Relaxed structures: Ti4MoAl3

In Ti4MoAl3, one Al atom in 15 (next to 4 Al, 2 Mo and 6 Ti) was replaced by Si or Pb. All runs used one cell of 40 atoms, in which the atoms and the lattice relaxed.

Ti4MoAl3 (Cm), relaxed in PBEsol:
{"group": "Cm", "cell": {"a": 9.875, "b": 9.128, "c": 2.806, "beta": 92.66}, "sites": [["Al", "2a", 0.0137, 0.5, 0.1261], ["Al", "4b", 0.3589, 0.2556, 0.1417], ["Mo", "2a", 0.2595, 0.5, 0.5465], ["Ti", "2a", 0.0218, 0, 0.0991], ["Ti", "2a", 0.2651, 0, 0.5997], ["Ti", "4b", 0.111, 0.2541, 0.6726]]}

Ti4MoAl3 (Cm), relaxed in HSE06:
{"group": "Cm", "cell": {"a": 9.878, "b": 9.176, "c": 2.831, "beta": 92.37}, "sites": [["Al", "2a", 0.0141, 0.5, 0.1279], ["Al", "4b", 0.3582, 0.2568, 0.1398], ["Mo", "2a", 0.2579, 0.5, 0.5396], ["Ti", "2a", 0.0232, 0, 0.1094], ["Ti", "2a", 0.2669, 0, 0.6056], ["Ti", "4b", 0.1108, 0.254, 0.669]]}

Si substituting for Al (next to 4 Al, 2 Mo and 6 Ti) in Ti4MoAl3 (Cm), 1 in 15, relaxed in r2SCAN:
40
Lattice="5.5485 -4.5882 -5.3385 -5.5485 -4.5882 5.3385 -9.5778 0 -3.3735" pbc="T T T"
Mo -1.785 -4.588 -7.28
Ti -4.518 -4.588 -6.181
Al 0.507 -4.588 -5.975
Ti -5.5 -6.954 -5.038
Ti -5.5 -2.222 -5.038
Ti -7.079 -4.588 -4.919
Mo -2.07 -4.588 -4.48
Ti 2.775 -4.588 -4.369
Al -8.145 -6.941 -3.698
Al -8.145 -2.236 -3.698
Al -3.2 -6.809 -3.418
Ti -4.824 -4.588 -3.366
Al -3.2 -2.367 -3.418
Al 0.219 -4.588 -3.164
Ti -5.806 -6.973 -2.264
Ti -5.806 -2.203 -2.264
Ti -7.391 -4.588 -2.107
Ti -0.901 -6.847 -1.954
Ti -0.901 -2.329 -1.954
Mo -2.377 -4.588 -1.676
Al -9.96 -4.588 -0.952
Al -8.437 -6.936 -0.888
Al -8.437 -2.24 -0.888
Al -3.508 -6.814 -0.601
Ti -5.145 -4.588 -0.566
Al -3.508 -2.362 -0.601
Al -0.083 -4.588 -0.369
Ti -6.13 -6.929 0.569
Mo -12.535 -4.588 0.604
Ti -6.13 -2.248 0.569
Ti -7.757 -4.588 0.712
Ti -1.187 -6.837 0.861
Ti -1.187 -2.339 0.861
Mo -2.688 -4.588 1.145
Si -10.282 -4.588 1.85
Al -3.807 -6.821 2.217
Ti -5.442 -4.588 2.241
Al -3.807 -2.355 2.217
Ti -8.102 -4.588 3.479
Ti -5.748 -4.588 5.04

Si substituting for Al (next to 4 Al, 2 Mo and 6 Ti) in Ti4MoAl3 (Cm), 1 in 15, relaxed in PBEsol:
40
Lattice="5.5246 -4.5571 -5.2923 -5.5246 -4.5571 5.2923 -9.5354 0 -3.3434" pbc="T T T"
Mo -1.784 -4.557 -7.227
Ti -4.499 -4.557 -6.122
Al 0.506 -4.557 -5.921
Ti -5.482 -6.899 -4.995
Ti -5.482 -2.215 -4.995
Ti -7.026 -4.557 -4.873
Mo -2.066 -4.557 -4.45
Ti 2.785 -4.557 -4.326
Al -8.109 -6.893 -3.665
Al -8.109 -2.222 -3.665
Al -3.188 -6.769 -3.389
Al -3.188 -2.345 -3.389
Ti -4.802 -4.557 -3.33
Al 0.217 -4.557 -3.13
Ti -5.786 -6.919 -2.247
Ti -5.786 -2.195 -2.247
Ti -7.337 -4.557 -2.084
Ti -0.902 -6.808 -1.94
Ti -0.902 -2.306 -1.94
Mo -2.37 -4.557 -1.673
Al -8.4 -6.887 -0.88
Al -9.918 -4.557 -0.932
Al -8.4 -2.227 -0.88
Al -3.493 -6.769 -0.596
Ti -5.123 -4.557 -0.552
Al -3.493 -2.345 -0.596
Al -0.085 -4.557 -0.359
Ti -6.109 -6.874 0.562
Mo -12.486 -4.557 0.591
Ti -6.109 -2.24 0.562
Ti -7.701 -4.557 0.71
Ti -1.187 -6.799 0.851
Ti -1.187 -2.316 0.851
Mo -2.68 -4.557 1.124
Si -10.241 -4.557 1.845
Al -3.79 -6.775 2.197
Ti -5.42 -4.557 2.229
Al -3.79 -2.339 2.197
Ti -8.047 -4.557 3.453
Ti -5.728 -4.557 5

Si substituting for Al (next to 4 Al, 2 Mo and 6 Ti) in Ti4MoAl3 (Cm), 1 in 15, relaxed in HSE06:
40
Lattice="5.5048 -4.5851 -5.3239 -5.5048 -4.5851 5.3239 -9.5403 0 -3.4038" pbc="T T T"
Mo -1.784 -4.585 -7.277
Ti -4.523 -4.585 -6.227
Al 0.484 -4.585 -5.977
Ti -5.489 -6.942 -5.046
Ti -7.062 -4.585 -4.96
Ti -5.489 -2.229 -5.046
Mo -2.064 -4.585 -4.477
Ti 2.748 -4.585 -4.381
Al -8.11 -6.947 -3.716
Al -8.11 -2.224 -3.716
Al -3.189 -6.792 -3.42
Ti -4.819 -4.585 -3.417
Al -3.189 -2.378 -3.42
Al 0.202 -4.585 -3.164
Ti -5.788 -6.957 -2.269
Ti -5.788 -2.214 -2.269
Ti -7.365 -4.585 -2.148
Ti -0.904 -6.847 -1.947
Ti -0.904 -2.323 -1.947
Mo -2.363 -4.585 -1.672
Al -9.919 -4.585 -0.984
Al -8.392 -6.943 -0.907
Al -8.392 -2.227 -0.907
Al -3.487 -6.799 -0.602
Ti -5.129 -4.585 -0.612
Al -3.487 -2.371 -0.602
Al -0.092 -4.585 -0.369
Ti -6.101 -6.919 0.561
Mo -12.461 -4.585 0.573
Ti -6.101 -2.251 0.561
Ti -7.718 -4.585 0.667
Ti -1.181 -6.84 0.868
Ti -1.181 -2.331 0.868
Mo -2.663 -4.585 1.151
Si -10.234 -4.585 1.826
Al -3.776 -6.806 2.215
Ti -5.419 -4.585 2.193
Al -3.776 -2.364 2.215
Ti -8.045 -4.585 3.443
Ti -5.71 -4.585 4.993

Pb substituting for Al (next to 4 Al, 2 Mo and 6 Ti) in Ti4MoAl3 (Cm), 1 in 15, relaxed in r2SCAN:
40
Lattice="5.5883 -4.6207 -5.3415 -5.5883 -4.6207 5.3415 -9.6745 0 -3.4062" pbc="T T T"
Mo -1.83 -4.621 -7.254
Ti -4.552 -4.621 -6.201
Al 0.504 -4.621 -5.914
Ti -5.628 -6.954 -5.103
Ti -5.628 -2.288 -5.103
Ti -7.161 -4.621 -4.955
Mo -2.071 -4.621 -4.506
Ti 2.822 -4.621 -4.358
Al -8.23 -6.973 -3.727
Al -8.23 -2.269 -3.727
Al -3.202 -6.781 -3.437
Ti -4.901 -4.621 -3.41
Al -3.202 -2.46 -3.437
Al 0.213 -4.621 -3.165
Ti -5.931 -6.924 -2.233
Ti -5.931 -2.318 -2.233
Ti -7.48 -4.621 -2.131
Ti -0.901 -6.892 -1.958
Ti -0.901 -2.349 -1.958
Mo -2.398 -4.621 -1.676
Al -10.063 -4.621 -1.041
Al -8.538 -6.979 -0.906
Al -8.538 -2.263 -0.906
Al -3.536 -6.878 -0.618
Ti -5.151 -4.621 -0.575
Al -3.536 -2.364 -0.618
Al -0.092 -4.621 -0.377
Mo -12.78 -4.621 0.461
Ti -6.199 -6.974 0.556
Ti -6.199 -2.267 0.556
Ti -7.713 -4.621 0.651
Ti -1.209 -6.891 0.851
Ti -1.209 -2.35 0.851
Mo -2.717 -4.621 1.12
Pb -10.345 -4.621 1.885
Al -3.852 -6.882 2.188
Ti -5.484 -4.621 2.229
Al -3.852 -2.359 2.188
Ti -7.999 -4.621 3.548
Ti -5.751 -4.621 5.067

Pb substituting for Al (next to 4 Al, 2 Mo and 6 Ti) in Ti4MoAl3 (Cm), 1 in 15, relaxed in PBEsol:
40
Lattice="5.5652 -4.5882 -5.299 -5.5652 -4.5882 5.299 -9.6285 0 -3.3728" pbc="T T T"
Mo -1.824 -4.588 -7.207
Ti -4.532 -4.588 -6.141
Al 0.503 -4.588 -5.86
Ti -5.603 -6.899 -5.06
Ti -5.603 -2.278 -5.06
Ti -7.106 -4.588 -4.907
Mo -2.067 -4.588 -4.479
Ti 2.831 -4.588 -4.318
Al -8.191 -6.924 -3.69
Al -8.191 -2.252 -3.69
Al -3.186 -6.737 -3.407
Ti -4.877 -4.588 -3.37
Al -3.186 -2.44 -3.407
Al 0.21 -4.588 -3.132
Ti -5.905 -6.871 -2.214
Ti -5.905 -2.306 -2.214
Ti -7.425 -4.588 -2.105
Ti -0.899 -6.85 -1.944
Ti -0.899 -2.326 -1.944
Mo -2.394 -4.588 -1.67
Al -10.018 -4.588 -1.021
Al -8.499 -6.928 -0.894
Al -8.499 -2.248 -0.894
Al -3.52 -6.832 -0.612
Ti -5.128 -4.588 -0.561
Al -3.52 -2.345 -0.612
Al -0.094 -4.588 -0.37
Ti -6.175 -6.919 0.55
Mo -12.731 -4.588 0.46
Ti -6.175 -2.257 0.55
Ti -7.661 -4.588 0.654
Ti -1.207 -6.849 0.843
Ti -1.207 -2.328 0.843
Mo -2.712 -4.588 1.101
Pb -10.3 -4.588 1.876
Al -3.836 -6.834 2.171
Ti -5.461 -4.588 2.218
Al -3.836 -2.342 2.171
Ti -7.948 -4.588 3.524
Ti -5.732 -4.588 5.037

Pb substituting for Al (next to 4 Al, 2 Mo and 6 Ti) in Ti4MoAl3 (Cm), 1 in 15, relaxed in HSE06:
40
Lattice="5.5383 -4.6165 -5.3312 -5.5383 -4.6165 5.3312 -9.6277 0 -3.4413" pbc="T T T"
Mo -1.84 -4.616 -7.249
Ti -4.554 -4.616 -6.257
Al 0.475 -4.616 -5.924
Ti -5.611 -6.933 -5.111
Ti -5.611 -2.3 -5.111
Ti -7.125 -4.616 -5.006
Mo -2.071 -4.616 -4.513
Ti 2.802 -4.616 -4.384
Al -8.185 -6.97 -3.749
Al -8.185 -2.263 -3.749
Ti -4.892 -4.616 -3.468
Al -3.191 -6.77 -3.439
Al -3.191 -2.463 -3.439
Al 0.193 -4.616 -3.169
Ti -5.905 -6.905 -2.245
Ti -7.436 -4.616 -2.176
Ti -5.905 -2.328 -2.245
Ti -0.907 -6.899 -1.949
Ti -0.907 -2.333 -1.949
Mo -2.384 -4.616 -1.677
Al -10.011 -4.616 -1.069
Al -8.482 -6.979 -0.923
Al -8.482 -2.254 -0.923
Al -3.51 -6.863 -0.62
Ti -5.13 -4.616 -0.629
Al -3.51 -2.369 -0.62
Al -0.103 -4.616 -0.378
Mo -12.697 -4.616 0.416
Ti -6.165 -6.958 0.548
Ti -6.165 -2.275 0.548
Ti -7.662 -4.616 0.607
Ti -1.203 -6.894 0.862
Ti -1.203 -2.339 0.862
Mo -2.7 -4.616 1.137
Pb -10.293 -4.616 1.856
Al -3.814 -6.876 2.191
Ti -5.449 -4.616 2.176
Al -3.814 -2.357 2.191
Ti -7.938 -4.616 3.506
Ti -5.707 -4.616 5.017
